Relaxed structures: Mg2CdZnO4

In Mg2CdZnO4, every Mg atom was replaced by Cu or Ge. Each began in the structure of Mg2CdZnO4, and the atoms and the lattice relaxed within its symmetry.

Cu2CdZnO4 (Pm), relaxed in r2SCAN (VASP):
{"group": "Pm", "cell": {"a": 5.368, "b": 3.255, "c": 5.762, "beta": 90.9}, "sites": [["Cd", "1b", 0.9888, 0.5, 0.6592], ["Cu", "1a", 0.5044, 0, 0.8427], ["Cu", "1b", 0.508, 0.5, 0.3245], ["O", "1a", 0.1381, 0, 0.8617], ["O", "1a", 0.6309, 0, 0.1683], ["O", "1b", 0.1329, 0.5, 0.312], ["O", "1b", 0.572, 0.5, 0.6637], ["Zn", "1a", 0.0037, 0, 0.1679]]}

Cu2CdZnO4 (Pm), relaxed in PBEsol (VASP):
{"group": "Pm", "cell": {"a": 5.376, "b": 3.241, "c": 5.724, "beta": 90.86}, "sites": [["Cd", "1b", 0.9858, 0.5, 0.6587], ["Cu", "1a", 0.5035, 0, 0.8437], ["Cu", "1b", 0.5075, 0.5, 0.3247], ["O", "1a", 0.14, 0, 0.8603], ["O", "1a", 0.631, 0, 0.1686], ["O", "1b", 0.1358, 0.5, 0.3119], ["O", "1b", 0.5728, 0.5, 0.6643], ["Zn", "1a", 0.0023, 0, 0.1678]]}
